Relaxed structures: Ta2WMoP4

Films of Ta2WMoP4 with (11-20) faces were cut to different thicknesses. Each has the bulk's composition, and bare surfaces. The in-plane lattice was held at the bulk's, and all atoms relaxed.

Ta2WMoP4 (P-6m2), relaxed in PBEsol:
{"group": "P-6m2", "cell": {"a": 3.242, "c": 13.001}, "sites": [["Mo", "1a", 0, 0, 0], ["P", "2h", "1/3", "2/3", 0.1215], ["P", "2h", "1/3", "2/3", 0.3778], ["Ta", "2g", 0, 0, 0.2495], ["W", "1b", 0, 0, 0.5]]}

Ta2WMoP4 (P-6m2), relaxed in r2SCAN+rVV10:
{"group": "P-6m2", "cell": {"a": 3.263, "c": 13.0}, "sites": [["Mo", "1a", 0, 0, 0], ["P", "2h", "1/3", "2/3", 0.1218], ["P", "2h", "1/3", "2/3", 0.3781], ["Ta", "2g", 0, 0, 0.2497], ["W", "1b", 0, 0, 0.5]]}

The (11-20) surface of Ta2WMoP4 (P-6m2), 4.9 Å film, relaxed in r2SCAN:
24
Lattice="13.0061 0 0 0 5.6682 0 0 0 16.244" pbc="T T F"
P 1.514 0.903 6.305
P 4.993 0.886 6.293
P 8.013 0.886 6.293
P 11.492 0.903 6.305
Ta 3.252 2.644 6.775
Ta 9.754 2.644 6.775
W 6.503 2.737 6.937
Mo 0 2.754 6.971
Mo 0 0.054 8.122
W 6.503 0.055 8.122
Ta 3.261 0.282 8.122
Ta 9.745 0.282 8.122
P 1.706 4.001 8.122
P 4.819 3.978 8.122
P 8.187 3.978 8.122
P 11.3 4.001 8.122
W 6.503 2.737 9.307
Mo 0 2.754 9.273
Ta 3.252 2.644 9.469
Ta 9.754 2.644 9.469
P 1.514 0.903 9.939
P 11.492 0.903 9.939
P 4.993 0.886 9.951
P 8.013 0.886 9.951

The (11-20) surface of Ta2WMoP4 (P-6m2), 4.9 Å film, relaxed in PBEsol:
24
Lattice="13.0005 0 0 0 5.6162 0 0 0 16.244" pbc="T T F"
P 1.505 0.892 6.331
P 4.992 0.874 6.312
P 8.008 0.874 6.312
P 11.496 0.892 6.331
Ta 3.25 2.627 6.758
Ta 9.751 2.627 6.758
W 6.5 2.719 6.933
Mo 0 2.735 6.966
Mo 0 0.051 8.122
W 6.5 0.052 8.122
Ta 3.259 0.28 8.122
Ta 9.742 0.28 8.122
P 4.803 3.937 8.122
P 8.198 3.937 8.122
P 1.714 3.957 8.122
P 11.287 3.957 8.122
Mo 0 2.735 9.278
W 6.5 2.719 9.311
Ta 3.25 2.627 9.486
Ta 9.751 2.627 9.486
P 1.505 0.892 9.913
P 4.992 0.874 9.932
P 8.008 0.874 9.932
P 11.496 0.892 9.913

The (11-20) surface of Ta2WMoP4 (P-6m2), 4.9 Å film, relaxed in r2SCAN+rVV10:
24
Lattice="12.9998 0 0 0 5.6511 0 0 0 16.244" pbc="T T F"
P 1.513 0.898 6.305
P 4.99 0.881 6.293
P 8.01 0.881 6.293
P 11.487 0.898 6.305
Ta 3.25 2.64 6.77
Ta 9.75 2.64 6.77
W 6.5 2.731 6.936
Mo 0 2.747 6.969
Mo 0 0.055 8.122
W 6.5 0.055 8.122
Ta 3.26 0.282 8.122
Ta 9.74 0.282 8.122
P 1.707 3.988 8.122
P 4.815 3.965 8.122
P 8.185 3.965 8.122
P 11.293 3.988 8.122
Mo 0 2.747 9.275
W 6.5 2.731 9.308
Ta 3.25 2.64 9.474
Ta 9.75 2.64 9.474
P 1.513 0.898 9.939
P 11.487 0.898 9.939
P 4.99 0.881 9.951
P 8.01 0.881 9.951

The (11-20) surface of Ta2WMoP4 (P-6m2), 6.5 Å film, relaxed in r2SCAN:
32
Lattice="13.0061 0 0 0 5.6682 0 0 0 17.866" pbc="T T F"
P 4.937 0.91 6.345
P 8.069 0.91 6.345
P 1.54 0.972 6.407
P 11.466 0.972 6.407
Ta 3.273 2.714 6.723
Ta 9.733 2.714 6.723
Mo 0 2.784 6.705
W 6.503 2.69 6.793
W 6.503 0.049 8.093
Mo 0 0.055 8.122
Ta 3.245 0.07 8.092
Ta 9.761 0.07 8.092
P 1.585 3.828 8.118
P 4.917 3.831 8.138
P 8.089 3.831 8.138
P 11.421 3.828 8.118
P 1.585 0.994 9.749
P 4.917 0.997 9.728
P 8.089 0.997 9.728
P 11.421 0.994 9.749
Mo 0 2.889 9.744
Ta 3.245 2.904 9.774
W 6.503 2.883 9.773
Ta 9.761 2.904 9.774
Ta 3.273 5.549 11.143
W 6.503 5.524 11.073
Ta 9.733 5.549 11.143
Mo 0 5.618 11.161
P 4.937 3.744 11.521
P 8.069 3.744 11.521
P 1.54 3.806 11.459
P 11.466 3.806 11.459

The (11-20) surface of Ta2WMoP4 (P-6m2), 6.5 Å film, relaxed in PBEsol:
32
Lattice="13.0005 0 0 0 5.6162 0 0 0 17.866" pbc="T T F"
P 4.936 0.905 6.382
P 8.064 0.905 6.382
P 1.54 0.961 6.431
P 11.461 0.961 6.431
Ta 3.266 2.704 6.716
Ta 9.734 2.704 6.716
Mo 0 2.762 6.722
W 6.5 2.687 6.795
Mo 0 0.047 8.12
W 6.5 0.039 8.099
Ta 3.243 0.064 8.088
Ta 9.758 0.064 8.088
P 1.585 3.785 8.134
P 11.416 3.785 8.134
P 4.905 3.789 8.151
P 8.095 3.789 8.151
P 1.585 0.977 9.732
P 4.905 0.98 9.715
P 8.095 0.98 9.715
P 11.416 0.977 9.732
Mo 0 2.855 9.746
W 6.5 2.847 9.767
Ta 3.243 2.872 9.778
Ta 9.758 2.872 9.778
W 6.5 5.495 11.071
Mo 0 5.57 11.144
Ta 3.266 5.512 11.15
Ta 9.734 5.512 11.15
P 1.54 3.769 11.435
P 11.461 3.769 11.435
P 4.936 3.713 11.484
P 8.064 3.713 11.484

The (11-20) surface of Ta2WMoP4 (P-6m2), 6.5 Å film, relaxed in r2SCAN+rVV10:
32
Lattice="12.9998 0 0 0 5.6511 0 0 0 17.866" pbc="T T F"
P 4.936 0.906 6.351
P 8.064 0.906 6.351
P 1.54 0.965 6.407
P 11.46 0.965 6.407
Ta 3.271 2.712 6.72
Ta 9.729 2.712 6.72
Mo 0 2.778 6.705
W 6.5 2.689 6.79
W 6.5 0.047 8.097
Mo 0 0.054 8.122
Ta 3.244 0.07 8.092
Ta 9.756 0.07 8.092
P 1.584 3.815 8.12
P 4.913 3.819 8.14
P 8.087 3.819 8.14
P 11.416 3.815 8.12
P 1.584 0.989 9.746
P 4.913 0.993 9.726
P 8.087 0.993 9.726
P 11.416 0.989 9.746
Mo 0 2.88 9.744
Ta 3.244 2.896 9.774
W 6.5 2.873 9.769
Ta 9.756 2.896 9.774
Ta 3.271 5.537 11.146
W 6.5 5.514 11.076
Ta 9.729 5.537 11.146
Mo 0 5.603 11.161
P 4.936 3.731 11.515
P 8.064 3.731 11.515
P 1.54 3.79 11.459
P 11.46 3.79 11.459

The (11-20) surface of Ta2WMoP4 (P-6m2), 8.1 Å film, relaxed in r2SCAN:
40
Lattice="13.0061 0 0 0 5.6682 0 0 0 19.488" pbc="T T F"
P 4.952 0.879 6.346
P 8.055 0.879 6.346
P 1.532 0.946 6.382
P 11.474 0.946 6.382
Ta 3.27 2.687 6.707
W 6.503 2.671 6.749
Ta 9.736 2.687 6.707
Mo 0 2.764 6.664
Mo 0 0.039 8.116
W 6.503 0.035 8.114
Ta 3.243 0.081 8.092
Ta 9.763 0.081 8.092
P 1.571 3.827 8.092
P 4.925 3.838 8.104
P 8.081 3.838 8.104
P 11.435 3.827 8.092
P 1.574 0.982 9.744
P 4.913 0.982 9.744
P 8.093 0.982 9.744
P 11.432 0.982 9.744
Mo 0 2.913 9.744
Ta 3.247 2.886 9.744
W 6.503 2.915 9.744
Ta 9.759 2.886 9.744
Mo 0 0.039 11.372
W 6.503 0.035 11.374
Ta 3.243 0.081 11.396
Ta 9.763 0.081 11.396
P 1.571 3.827 11.396
P 4.925 3.838 11.384
P 8.081 3.838 11.384
P 11.435 3.827 11.396
W 6.503 2.671 12.739
Ta 3.27 2.687 12.781
Ta 9.736 2.687 12.781
Mo 0 2.764 12.824
P 1.532 0.946 13.106
P 4.952 0.879 13.142
P 8.055 0.879 13.142
P 11.474 0.946 13.106

The (11-20) surface of Ta2WMoP4 (P-6m2), 8.1 Å film, relaxed in PBEsol:
40
Lattice="13.0005 0 0 0 5.6162 0 0 0 19.488" pbc="T T F"
P 1.529 0.937 6.422
P 4.951 0.877 6.389
P 8.05 0.877 6.389
P 11.471 0.937 6.422
Mo 0 2.746 6.686
Ta 3.264 2.672 6.711
Ta 9.736 2.672 6.711
W 6.5 2.672 6.755
Mo 0 0.036 8.129
W 6.5 0.031 8.13
Ta 3.241 0.075 8.105
Ta 9.759 0.075 8.105
P 1.572 3.787 8.111
P 4.915 3.797 8.122
P 8.086 3.797 8.122
P 11.429 3.787 8.111
P 1.572 0.969 9.744
P 4.907 0.969 9.744
P 8.093 0.969 9.744
P 11.428 0.969 9.744
Mo 0 2.875 9.744
Ta 3.244 2.854 9.744
W 6.5 2.875 9.744
Ta 9.756 2.854 9.744
Mo 0 0.036 11.359
W 6.5 0.031 11.358
Ta 3.241 0.075 11.383
Ta 9.759 0.075 11.383
P 1.572 3.787 11.377
P 4.915 3.797 11.366
P 8.086 3.797 11.366
P 11.429 3.787 11.377
W 6.5 2.672 12.733
Mo 0 2.746 12.802
Ta 3.264 2.672 12.777
Ta 9.736 2.672 12.777
P 1.529 0.937 13.066
P 4.951 0.877 13.099
P 8.05 0.877 13.099
P 11.471 0.937 13.066

The (11-20) surface of Ta2WMoP4 (P-6m2), 8.1 Å film, relaxed in r2SCAN+rVV10:
40
Lattice="12.9998 0 0 0 5.6511 0 0 0 19.488" pbc="T T F"
P 1.532 0.939 6.386
P 4.949 0.874 6.352
P 8.05 0.874 6.352
P 11.468 0.939 6.386
Ta 3.268 2.683 6.709
W 6.5 2.67 6.749
Ta 9.731 2.683 6.709
Mo 0 2.758 6.667
Mo 0 0.039 8.121
W 6.5 0.036 8.12
Ta 3.242 0.08 8.096
Ta 9.758 0.08 8.096
P 1.57 3.815 8.097
P 4.922 3.826 8.109
P 8.078 3.826 8.109
P 11.43 3.815 8.097
P 1.575 0.979 9.744
P 4.909 0.979 9.744
P 8.091 0.979 9.744
P 11.425 0.979 9.744
Mo 0 2.901 9.744
Ta 3.246 2.877 9.744
W 6.5 2.904 9.744
Ta 9.754 2.877 9.744
Mo 0 0.039 11.367
W 6.5 0.036 11.368
Ta 3.242 0.08 11.392
Ta 9.758 0.08 11.392
P 1.57 3.815 11.391
P 4.922 3.826 11.379
P 8.078 3.826 11.379
P 11.43 3.815 11.391
W 6.5 2.67 12.739
Ta 3.268 2.683 12.779
Ta 9.731 2.683 12.779
Mo 0 2.758 12.821
P 1.532 0.939 13.102
P 4.949 0.874 13.136
P 8.05 0.874 13.136
P 11.468 0.939 13.102
